Relaxed structures: GaBSb2

Films of GaBSb2 with (11-20) faces were cut to different thicknesses. Each has the bulk's composition, and bare surfaces. The in-plane lattice was held at the bulk's, and all atoms relaxed.

GaBSb2 (P3m1), relaxed in PBEsol (GPAW):
{"group": "P3m1", "cell": {"a": 3.962, "c": 6.701}, "sites": [["B", "1a", 0, 0, 0.5015], ["Ga", "1c", "2/3", "1/3", 0.0073], ["Sb", "1a", 0, 0, 0.8421], ["Sb", "1c", "2/3", "1/3", 0.3989]]}

The (11-20) surface of GaBSb2 (P3m1), 4.0 Å film, relaxed in PBEsol (GPAW):
8
Lattice="6.7013 0 0 0 6.8628 0 0 0 14.9849" pbc="T T F"
Sb 1.205 3.564 6.046
Sb 4.107 5.622 6.626
B 3.147 3.676 7.084
Ga 6.62 5.438 7.327
Ga 6.62 2.007 7.658
B 3.147 0.245 7.901
Sb 4.107 2.19 8.359
Sb 1.205 0.133 8.939

The (11-20) surface of GaBSb2 (P3m1), 6.0 Å film, relaxed in PBEsol (GPAW):
12
Lattice="6.7013 0 0 0 6.8628 0 0 0 16.9699" pbc="T T F"
Sb 1.295 3.153 6.174
Ga 0.004 5.263 6.862
Sb 4.062 5.644 6.915
B 2.847 3.884 7.638
Sb 1.11 0.163 8.485
B 3.35 0.248 8.485
Sb 4.204 2.254 8.485
Ga 0.053 2.623 8.485
B 2.847 3.884 9.332
Ga 0.004 5.263 10.108
Sb 4.062 5.644 10.055
Sb 1.295 3.153 10.796

The (11-20) surface of GaBSb2 (P3m1), 7.9 Å film, relaxed in PBEsol (GPAW):
16
Lattice="6.7013 0 0 0 6.8628 0 0 0 18.9548" pbc="T T F"
Sb 1.206 3.318 5.945
Sb 3.991 5.718 6.681
B 3.087 3.698 7.05
Ga 6.582 5.3 6.958
Ga 0.047 2.448 8.179
Sb 4.077 2.282 8.485
B 3.378 0.045 8.59
Sb 1.09 0.068 8.581
Sb 1.09 3.499 10.374
B 3.378 3.476 10.365
Sb 4.077 5.714 10.47
Ga 0.047 5.88 10.776
B 3.087 0.266 11.905
Ga 6.582 1.868 11.997
Sb 3.991 2.287 12.273
Sb 1.206 6.749 13.009
